Y5Co5Ga (Cmcm)

The starting structure is Materials Project mp-582751.

Method
VASP relaxed the atoms and the lattice in PBE, with PBE PAW potentials (Co, Ga_d, Y_sv), a 520 eV cutoff, Gaussian smearing of 0.1 eV and 7×7×1 k-points along the computed cell's own vectors. The spins are collinear and spin–orbit coupling is left out, so no moment has an orbital part. An atom's moment is the part within a sphere round it, so the atoms' moments needn't add up to the cell's. In a test, a search of spin orders like the one below ended with antiparallel spins for three in four known antiferromagnets, and with parallel ones for seven in eight ferromagnets.

Computing times, on virtual CPUs of a shared Intel Xeon server
Method | k-points | Work | Runs | Total CPU time
PBE (VASP) | 7×7×1 | 1 cell of 22 atoms, relaxed | 4 | 16 h
A total includes any relaxation, mostly from another method's geometry, and further runs for band edges, spin states, other properties or references, whose cells and meshes can differ.

The PBE formation energy is against the pure elements, each relaxed by the same method, and has no fitted corrections. In a test on known compounds, such values lay typically 0.05 eV per atom from measured enthalpies, and over 0.18 in one case of ten. It doesn't show whether the crystal is stable against other compounds.

Structure
The crystal is orthorhombic, Cmcm (No. 63), with a = 4.057 Å, b = 10.169 Å, c = 20.500 Å. These and the sites are of the conventional cell, and the computed one has 22 atoms.

Element | Site | Position | Spin moment in PBE (μB)
Co | 8f | 0, 0.7084, 0.1535 | 0.00
Co | 8f | 0, 0.5835, 0.0587 | 0.00
Co | 4c | 0, 0.5959, 1/4 | 0.00
Ga | 4a | 0, 0, 0 | 0.00
Y | 4c | 0, 0.2940, 1/4 | 0.00
Y | 8f | 0, 0.2950, 0.0654 | 0.00
Y | 8f | 0, 0.0070, 0.1566 | 0.00

Results
Property | Method and value
Net spin moment of the 22-atom cell | PBE gives 0.01 μB
Formation energy | PBE gives −0.300 eV/atom
Volume | PBE gives 19.22 Å³ per atom

In PBE the state given has no atom with a moment of 0.1 μB or more, and no gap or one of under 0.1 eV. Its spins started with sizes of 2.5 μB on Co. The crystal was first relaxed from a start with parallel spins, and two other patterns of signs were then tried at that geometry. The first state is the one given. The nearest other had no atom with a moment of 0.1 μB or more, with a net moment of 0.00 μB for this cell, and lay within 1 meV per atom of Co of it, above or below. So small a difference leaves the true order open. The relaxation kept the symmetry of the atoms and their starting spins. Any distortions of under 0.02 Å were then averaged out.

Experiment
The measured lattice constant a is 4.123 Å (Crystallography Open Database entry 1525481, 1984), while PBE gives 4.057 Å. The measured lattice constant b is 10.289 Å (Crystallography Open Database entry 1525481, 1984), while PBE gives 10.169 Å. The measured lattice constant c is 20.539 Å (Crystallography Open Database entry 1525481, 1984), while PBE gives 20.500 Å.